Relaxed structures: Ge2Te3

Sheets with different numbers of (0001) layers were taken from layered Ge2Te3, stacked as in the bulk. Each sheet stands free in vacuum, and its atoms and in-plane lattice relaxed.

Ge2Te3 (P-31m), relaxed in rVV10:
{"group": "P-31m", "cell": {"a": 7.118, "c": 7.029}, "sites": [["Ge", "2c", "1/3", "2/3", 0], ["Ge", "2e", 0, 0, 0.1762], ["Te", "6k", 0, 0.3565, 0.2789]]}

A sheet of Ge2Te3 (P-31m), 1 layer, relaxed in r2SCAN+rVV10:
10
Lattice="6.9171 0 0 -3.4586 5.9904 0 0 0 16.918" pbc="T T F"
Te 4.433 0 6.571
Te 1.242 2.152 6.571
Te -2.216 3.839 6.571
Ge 0 0 7.253
Ge 3.459 1.997 8.459
Ge 0 3.994 8.459
Ge 0 0 9.665
Te 2.484 0 10.347
Te -1.242 2.152 10.347
Te 2.216 3.839 10.347

A sheet of Ge2Te3 (P-31m), 1 layer, relaxed in rVV10:
10
Lattice="7.0376 0 0 -3.5188 6.0948 0 0 0 16.918" pbc="T T F"
Te 4.502 0 6.497
Te 1.268 2.196 6.497
Te -2.251 3.899 6.497
Ge 0 0 7.215
Ge 3.519 2.032 8.459
Ge 0 4.063 8.459
Ge 0 0 9.703
Te 2.535 0 10.421
Te -1.268 2.196 10.421
Te 2.251 3.899 10.421

A sheet of Ge2Te3 (P-31m), 2 layers, relaxed in r2SCAN+rVV10:
20
Lattice="6.9257 0 0 -3.4628 5.9978 0 0 0 23.9367" pbc="T T F"
Te 4.441 0 6.53
Te 1.242 2.152 6.53
Te -2.221 3.846 6.53
Ge 0 0 7.219
Ge 3.463 1.999 8.413
Ge 0 3.999 8.413
Ge 0 0 9.633
Te 2.482 0 10.316
Te -1.241 2.149 10.316
Te 2.222 3.849 10.316
Te 4.444 0 13.621
Te 1.241 2.149 13.621
Te -2.222 3.849 13.621
Ge 0 0 14.304
Ge 3.463 1.999 15.524
Ge 0 3.999 15.524
Ge 0 0 16.718
Te 2.485 0 17.407
Te -1.242 2.152 17.407
Te 2.221 3.846 17.407

A sheet of Ge2Te3 (P-31m), 2 layers, relaxed in rVV10:
20
Lattice="7.0749 0 0 -3.5374 6.127 0 0 0 23.9367" pbc="T T F"
Te 4.528 0 6.48
Te 1.273 2.205 6.48
Te -2.264 3.922 6.48
Ge 0 0 7.171
Ge 3.537 2.042 8.433
Ge 0 4.085 8.433
Ge 0 0 9.656
Te 2.525 0 10.397
Te -1.262 2.186 10.397
Te 2.275 3.941 10.397
Te 4.55 0 13.54
Te 1.262 2.186 13.54
Te -2.275 3.941 13.54
Ge 0 0 14.281
Ge 3.537 2.042 15.504
Ge 0 4.085 15.504
Ge 0 0 16.766
Te 2.546 0 17.457
Te -1.273 2.205 17.457
Te 2.264 3.922 17.457

A sheet of Ge2Te3 (P-31m), 4 layers, relaxed in r2SCAN+rVV10:
40
Lattice="6.9317 0 0 -3.4658 6.003 0 0 0 37.9742" pbc="T T F"
Te 4.446 0 6.472
Te 1.243 2.152 6.472
Te -2.223 3.851 6.472
Ge 0 0 7.163
Ge 3.466 2.001 8.353
Ge 0 4.002 8.353
Ge 0 0 9.577
Te 2.482 0 10.258
Te -1.241 2.15 10.258
Te 2.225 3.853 10.258
Te 4.45 0 13.544
Te 1.241 2.149 13.544
Te -2.225 3.854 13.544
Ge 0 0 14.238
Ge 3.466 2.001 15.438
Ge 0 4.002 15.438
Ge 0 0 16.65
Te 2.482 0 17.339
Te -1.241 2.15 17.339
Te 2.225 3.854 17.339
Te 4.45 0 20.635
Te 1.241 2.15 20.635
Te -2.225 3.854 20.635
Ge 0 0 21.324
Ge 3.466 2.001 22.536
Ge 0 4.002 22.536
Ge 0 0 23.737
Te 2.482 0 24.431
Te -1.241 2.149 24.431
Te 2.225 3.854 24.431
Te 4.449 0 27.716
Te 1.241 2.15 27.716
Te -2.225 3.853 27.716
Ge 0 0 28.397
Ge 3.466 2.001 29.622
Ge 0 4.002 29.622
Ge 0 0 30.811
Te 2.485 0 31.502
Te -1.243 2.152 31.502
Te 2.223 3.851 31.502

A sheet of Ge2Te3 (P-31m), 4 layers, relaxed in rVV10:
40
Lattice="7.0969 0 0 -3.5484 6.1461 0 0 0 37.9742" pbc="T T F"
Te 4.547 0 6.479
Te 1.275 2.209 6.479
Te -2.273 3.938 6.479
Ge 0 0 7.168
Ge 3.548 2.049 8.426
Ge 0 4.097 8.426
Ge 0 0 9.653
Te 2.527 0 10.39
Te -1.264 2.189 10.39
Te 2.285 3.957 10.39
Te 4.562 0 13.507
Te 1.268 2.196 13.507
Te -2.281 3.95 13.507
Ge 0 0 14.232
Ge 3.548 2.049 15.462
Ge 0 4.097 15.462
Ge 0 0 16.707
Te 2.533 0 17.428
Te -1.267 2.194 17.428
Te 2.282 3.952 17.428
Te 4.563 0 20.546
Te 1.267 2.194 20.546
Te -2.282 3.952 20.546
Ge 0 0 21.267
Ge 3.548 2.049 22.512
Ge 0 4.097 22.512
Ge 0 0 23.743
Te 2.535 0 24.468
Te -1.268 2.196 24.468
Te 2.281 3.95 24.468
Te 4.57 0 27.585
Te 1.264 2.189 27.585
Te -2.285 3.957 27.585
Ge 0 0 28.321
Ge 3.548 2.049 29.548
Ge 0 4.097 29.548
Ge 0 0 30.806
Te 2.55 0 31.495
Te -1.275 2.209 31.495
Te 2.273 3.938 31.495
